Crystal record: Rb2CuRhF6 (Fm-3m)

Rb2CuRhF6 was derived from Rb2AgRhF6 (Fm-3m) by replacing Ag by Cu.

We optimised the atoms and lattice with plane-wave HSE06 in VASP, keeping the symmetry. We then ran SCAN (GPAW) on the result. For comparison we relaxed it with r2SCAN (VASP) and the machine-learned potential PET-MAD-S 1.6+D3(BJ).

Computing times, on virtual CPUs of a shared AMD EPYC server
Method | k-points | One run
HSE06 (VASP) | 3×3×3 | not given
r2SCAN (VASP) | 5×5×5 | not given
SCAN (GPAW) | 5×5×5 | 6.6 min on 2 CPUs
TASK (VASP) | 5×5×5 | not given
M08-SO (VASP) | 3×3×3 | not given
PET-MAD-S 1.6+D3(BJ) | n/a | under 1 s on 1 CPU
One run is the wall time to compute the 10-atom cell from scratch, at fixed geometry with those k-points, plus any analysis of its bands, orbitals and charges, which differs between methods. Semilocal runs correct the energies, forces and stresses of HSE06 (VASP) for a coarse k-mesh, and a single run's time leaves them out.

The HSE06 k-mesh is coarse, which can put its gap about 0.05 eV off.

The crystal is cubic, Fm-3m (No. 225), with a = 8.453 Å. Its sites are F 24e (0, 0, 0.264); Rb 8c (1/4, 1/4, 1/4); Rh 4b (0, 0, 1/2); Cu 4a (0, 0, 0). Cu has 6 F at 2.23 Å; Rh has 6 F at 2.00 Å.

Band gap (eV): HSE06 gives 2.22, r2SCAN gives 0.74, SCAN gives 0.96
Formation energy (eV/atom): HSE06 gives −2.205, r2SCAN gives −2.294, PET-MAD-S 1.6+D3(BJ) gives −2.289
Volume per atom (Å³): HSE06 gives 15.10, r2SCAN gives 14.36, PET-MAD-S 1.6+D3(BJ) gives 14.19
Bulk modulus (GPa): PET-MAD-S 1.6+D3(BJ) gives 74
Harmonic-mean electron mass (m_e): HSE06 gives 0.981, r2SCAN gives 1.345, SCAN gives 0.985
Shear modulus (GPa): PET-MAD-S 1.6+D3(BJ) gives 18
Debye temperature from elasticity (K): PET-MAD-S 1.6+D3(BJ) gives 255

In HSE06 the gap is indirect. M08-SO typically makes a semiconductor's gap 1.7 eV too wide. The hybrid M08-SO in the program VASP disagrees on the band gap, giving 6.26 eV. PBEsol+DMFT in the program w2dynamics has no result, as it moved more charge than its fixed density allows.

At 0 K, PBEsol in the program VASP finds no imaginary vibration at the zone centre.